Monoclinic TaNbO2I4 from first principles

TaNbO2I4 was derived from TaOI2 (C2/m) by replacing 50% of the Ta by Nb in an ordered pattern.

VASP relaxed the cell in HSE06+D3, with PBE PAW potentials (O, Nb_sv, I_GW, Ta_pv), a 520 eV cutoff, Gaussian smearing of 0.02 eV, 25% exact exchange screened at 0.2 1/Å, and energies, forces and stresses corrected to twice the k-points along each axis by r2SCAN's change. A copy was also relaxed with r2SCAN+D3(BJ) (our DFT code) and the machine-learned potential MACE-MPA-0+D3(BJ).

Computing times, on virtual CPUs of a shared AMD EPYC server
Method | k-points | One run
HSE06+D3 (VASP) | 3×2×3 | not given
r2SCAN+D3(BJ) (our DFT code) | 6×4×6 | 2 min on 1 CPU
r2SCAN+rVV10 (VASP) | 6×4×6 | not given
TASK (VASP) | 6×4×6 | not given
DD-RSH-CAM (our DFT code) | 4×2×4 | 3.1 min on 1 CPU
MACE-MPA-0+D3(BJ) | n/a | under 1 s on 1 CPU
One run is the wall time to compute the 8-atom cell from scratch, at fixed geometry with those k-points, plus any analysis of its bands, orbitals and charges, which differs between methods. One run of DD-RSH-CAM (our DFT code) leaves out the run for its permittivity. Semilocal runs correct the energies, forces and stresses of HSE06+D3 (VASP) for a coarse k-mesh, and a single run's time leaves them out.

Spin-orbit coupling is left out of the properties listed below, though the crystal holds I. The formation energy's elemental references include the I2 molecule. HSE06+D3 (VASP): In tests on layered crystals, this functional mostly had a layer's own lattice within 1%, but put the layers 2 to 3% too far apart. The HSE06+D3 k-mesh is coarse, which can put its gap about 0.1 eV off.

{"space_group": "Cm (No. 8)", "abc_angstrom": [15.789, 3.855, 7.469], "angles": [90, 105.28, 90], "sites": [["O", "2a", 0.4997, 0, 0.7121], ["O", "2a", 0.5003, 0, 0.2879], ["I", "2a", 0.8774, 0, 0.9333], ["I", "2a", 0.1225, 0, 0.0688], ["I", "2a", 0.85, 0, 0.4134], ["I", "2a", 0.1501, 0, 0.5829], ["Nb", "2a", 0.9997, 0, 0.7072], ["Ta", "2a", 0.0003, 0, 0.2944]]}

Property | Method and value
Band gap (eV) | HSE06+D3 gives 1.65, r2SCAN+D3(BJ) gives 1.00
Formation energy (eV/atom) | r2SCAN+D3(BJ) gives −1.639, MACE-MPA-0+D3(BJ) gives −1.591
Volume per atom (Å³) | HSE06+D3 gives 27.41, r2SCAN+D3(BJ) gives 27.05, MACE-MPA-0+D3(BJ) gives 27.39

At 0 K, HSE06+D3 finds it unstable, with imaginary vibration at the zone centre (down to 126i cm⁻¹).